Relaxed structures: Cu2CdSnS2Se2

The S and Se atoms of Cu2CdSnS2Se2 were arranged in different patterns on the sites that they share. All patterns used one cell of 16 atoms with 8 of these sites, and the atoms and the lattice relaxed.

Cu2CdSnS2Se2 (Fmm2), relaxed in HSE06 (VASP):
{"group": "Fmm2", "cell": {"a": 8.09, "b": 8.138, "c": 11.234}, "sites": [["Cd", "4a", 0, 0, 0.23], ["Cu", "8b", 0.25, 0.25, 0.5], ["S", "8d", 0.2371, 0, 0.6019], ["Se", "8c", 0, 0.2446, 0.8758], ["Sn", "4a", 0, 0, 0.736]]}

Cu2CdSnS2Se2 (Fmm2), relaxed in PBEsol (VASP):
{"group": "Fmm2", "cell": {"a": 8.013, "b": 8.015, "c": 11.138}, "sites": [["Cd", "4a", 0, 0, 0.2292], ["Cu", "8b", 0.25, 0.25, 0.0008], ["S", "8d", 0.241, 0, 0.5971], ["Se", "8c", 0, 0.2482, 0.8805], ["Sn", "4a", 0, 0, 0.7355]]}

Cu2CdSnS2Se2 (Pc), relaxed in PBEsol (VASP):
{"group": "Pc", "cell": {"a": 6.838, "b": 8.024, "c": 8.006, "beta": 125.52}, "sites": [["Cd", "2a", 0.5197, 0.257, 0.2556], ["Cu", "2a", 0.0426, 0.0174, 0.7706], ["Cu", "2a", 0.9976, 0.4886, 0.7471], ["S", "2a", 0.2415, 0.26, 0.866], ["S", "2a", 0.7996, 0.4925, 0.8996], ["Se", "2a", 0.2294, 0.2531, 0.3711], ["Se", "2a", 0.8072, 0.0034, 0.9039], ["Sn", "2a", 0.5198, 0.2548, 0.7649]]}

Cu2CdSnS2Se2 (Pc), relaxed in r2SCAN (VASP):
{"group": "Pc", "cell": {"a": 6.879, "b": 8.086, "c": 8.073, "beta": 125.59}, "sites": [["Cd", "2a", 0.5197, 0.2564, 0.2553], ["Cu", "2a", 0.0427, 0.0154, 0.7709], ["Cu", "2a", 0.9974, 0.4857, 0.7474], ["S", "2a", 0.2449, 0.2578, 0.8653], ["S", "2a", 0.796, 0.4906, 0.8983], ["Se", "2a", 0.2333, 0.2549, 0.3746], ["Se", "2a", 0.8038, 0.0056, 0.9026], ["Sn", "2a", 0.5197, 0.2546, 0.7643]]}

Cu2CdSnS2Se2 (C2), relaxed in PBEsol (VASP):
{"group": "C2", "cell": {"a": 8.011, "b": 11.143, "c": 8.013, "beta": 90.05}, "sites": [["Cd", "4c", 0.2419, 0.49, 0.2432], ["Cu", "2a", 0, 0.2627, 0], ["Cu", "2a", 0, 0.7407, 0], ["Cu", "2b", 0, 0.2397, 0.5], ["Cu", "2b", 0, 0.7173, 0.5], ["S", "4c", 0.0097, 0.6289, 0.7562], ["S", "4c", 0.2457, 0.8503, 0.0075], ["Se", "4c", 0.0009, 0.1352, 0.2427], ["Se", "4c", 0.2444, 0.8464, 0.4967], ["Sn", "4c", 0.2493, 0.9902, 0.2455]]}

Cu2CdSnS2Se2 (C2), relaxed in r2SCAN (VASP):
{"group": "C2", "cell": {"a": 8.077, "b": 11.2, "c": 8.08, "beta": 90.06}, "sites": [["Cd", "4c", 0.2427, 0.4901, 0.2436], ["Cu", "2a", 0, 0.2623, 0], ["Cu", "2a", 0, 0.7409, 0], ["Cu", "2b", 0, 0.2397, 0.5], ["Cu", "2b", 0, 0.7175, 0.5], ["S", "4c", 0.0115, 0.627, 0.7559], ["S", "4c", 0.2463, 0.8522, 0.0094], ["Se", "4c", 0.0033, 0.1335, 0.2431], ["Se", "4c", 0.245, 0.8482, 0.4945], ["Sn", "4c", 0.2495, 0.9902, 0.2455]]}

Cu2CdSnS2Se2 (Amm2), relaxed in PBEsol (VASP):
{"group": "Amm2", "cell": {"a": 8.021, "b": 8.026, "c": 11.115}, "sites": [["Cd", "2a", 0, 0, 0.7696], ["Cd", "2b", 0.5, 0, 0.2499], ["Cu", "8f", 0.2629, 0.2372, 0.0098], ["S", "4c", 0.2616, 0, 0.9004], ["S", "4e", 0.5, 0.2415, 0.6195], ["Se", "4c", 0.2511, 0, 0.4031], ["Se", "4d", 0, 0.248, 0.1164], ["Sn", "2a", 0, 0, 0.2612], ["Sn", "2b", 0.5, 0, 0.7586]]}

Cu2CdSnS2Se2 (Amm2), relaxed in r2SCAN (VASP):
{"group": "Amm2", "cell": {"a": 8.088, "b": 8.091, "c": 11.167}, "sites": [["Cd", "2a", 0, 0, 0.7693], ["Cd", "2b", 0.5, 0, 0.2501], ["Cu", "8f", 0.264, 0.2371, 0.0098], ["S", "4c", 0.2638, 0, 0.8987], ["S", "4e", 0.5, 0.2393, 0.6215], ["Se", "4c", 0.2492, 0, 0.4014], ["Se", "4d", 0, 0.2458, 0.1179], ["Sn", "2a", 0, 0, 0.2612], ["Sn", "2b", 0.5, 0, 0.7587]]}
